Ca4Zn4S5Se3 (P3m1)

This crystal was derived from Mg4Zn4S5Se3 (P3m1; itself made from ZnS by substitution) by replacing Mg by Ca.

How was it computed?
r2SCAN: meta-GGA DFT (our DFT code), gave the structure
HSE06: hybrid DFT (our DFT code), at the r2SCAN geometry
PBEsol: plane-wave DFT (our DFT code), relaxed for itself

Computing times, on virtual CPUs of a shared AMD EPYC server
Method | k-points | One run
r2SCAN (our DFT code) | 7×7×1 | 77 s on 1 CPU
PBEsol (our DFT code) | 7×7×1 | 52 s on 1 CPU
mBJ (VASP) | 7×7×1 | not given
SCAN+rVV10 (VASP) | 7×7×1 | not given
r2SCANh (VASP) | 4×4×1 | not given
HSE06 (our DFT code) | 4×4×1 | 2.3 min on 2 CPUs
One run is the wall time to compute the 16-atom cell from scratch, at fixed geometry with those k-points, plus any analysis of its bands, orbitals and charges, which differs between methods.

A machine-learned potential finds that this structure, once disturbed, distorts and gains at least 107 meV per atom. The formation energy's elemental references include the S8 molecule.

Where are the atoms?
The crystal is trigonal (P3m1). Its primitive cell in fractional coordinates:
a, b, c = 4.135, 4.135, 28.168 Å; α, β, γ = 90°, 90°, 120°
Ca 0.3333 0.6667 0.1458
Ca 0 0 0.998
Ca 0.6667 0.3333 0.8503
Ca 0.3333 0.6667 0.3882
S 0.3333 0.6667 0.2431
S 0.6667 0.3333 0.3493
S 0.3333 0.6667 0.811
S 0.3333 0.6667 0.4854
S 0.6667 0.3333 0.7057
Zn 0.3333 0.6667 0.7289
Zn 0.6667 0.3333 0.2675
Zn 0 0 0.5095
Zn 0.6667 0.3333 0.6231
Se 0 0 0.596
Se 0.6667 0.3333 0.9504
Se 0 0 0.0983

What is known of its stability?
At 0 K, PBEsol finds it unstable, with imaginary vibration at the zone centre (down to 34i cm⁻¹).

What does the calculation predict?
Band gap (eV): r2SCAN gives 1.79, HSE06 gives 2.34, PBEsol gives 1.28
Formation energy (eV/atom): r2SCAN gives −1.411, PBEsol gives −1.199
Volume per atom (Å³): r2SCAN gives 26.07, PBEsol gives 25.40
Harmonic-mean electron mass (m_e): r2SCAN gives 0.275, PBEsol gives 0.237

In r2SCAN the gap is direct; the conduction edge is mainly Zn s and S s.